Crystal record: Cd4SSe2Te (R3m)

Cd4SSe2Te was modelled from Pb4SSe2Te (R3m; itself made from PbSe by substitution) by replacing Pb by Cd.

How was it computed?
We optimised the atoms and lattice with plane-wave r2SCAN in our DFT code, keeping the symmetry. For comparison we relaxed it with the hybrid HSE06 (our DFT code), PBEsol (our DFT code) and the machine-learned potential SevenNet-l3i5.

Computing times, on virtual CPUs of a shared AMD EPYC server
Method | k-points | One run
r2SCAN (our DFT code) | 10×10×10 | 2.4 min on 2 CPUs
r2SCAN (VASP) | 10×10×10 | not given
PBEsol (our DFT code) | 10×10×10 | 3 min on 1 CPU
TM (VASP) | 10×10×10 | not given
r2SCAN+SOC (our DFT code) | 10×10×10 | 4.8 min on 8 CPUs
HISS+SOC (our DFT code) | 6×6×6 | 4.2 min on 16 CPUs
HSE06 (our DFT code) | 10×10×10 | 2.6 min on 16 CPUs
SevenNet-l3i5 | n/a | under 1 s on 1 CPU
One run is the wall time to compute the 8-atom cell from scratch, at fixed geometry with those k-points, plus any analysis of its bands, orbitals and charges, which differs between methods.

A machine-learned potential finds that this structure, once disturbed, distorts and gains at least 25 meV per atom. The formation energy's elemental references include the S8 molecule. HSE06 tends to make a metal's bands too wide and its moments too large, so a GGA is often nearer to measurement. The density of states is a broadened average over interpolated bands, and can be 20% or more from the value at the Fermi level itself.

Where are the atoms?
data_Cd4SSe2Te
_symmetry_space_group_name_H-M 'R3m'
_symmetry_Int_Tables_number 160
_cell_length_a 4.039
_cell_length_b 4.039
_cell_length_c 39.955
_cell_angle_alpha 90
_cell_angle_beta 90
_cell_angle_gamma 120
loop_
_atom_site_label
_atom_site_fract_x
_atom_site_fract_y
_atom_site_fract_z
S1 0 0 0.3778
Se1 0 0 0.8722
Se2 0 0 0.1235
Te1 0 0 0.6265
Cd1 0 0 0.0071
Cd2 0 0 0.2459
Cd3 0 0 0.4976
Cd4 0 0 0.7495

What does the calculation predict?
Method | Formation energy (eV/atom) | Volume per atom (Å³) | Bulk modulus (GPa) | Density of states at E_F (states/eV per atom)
r2SCAN | −0.590 | 23.52 | n/a | 0.13
HSE06 | −0.539 | 23.50 | n/a | 0.10
PBEsol | −0.426 | 22.74 | n/a | 0.19
SevenNet-l3i5 | −0.424 | 24.13 | 59 | n/a

It has no band gap in r2SCAN, and the states at the Fermi level are mainly Te p and Cd s. It has none in HSE06 either.

What is known of its stability?
At 0 K, SevenNet-l3i5 finds a vibration that is very soft or unstable.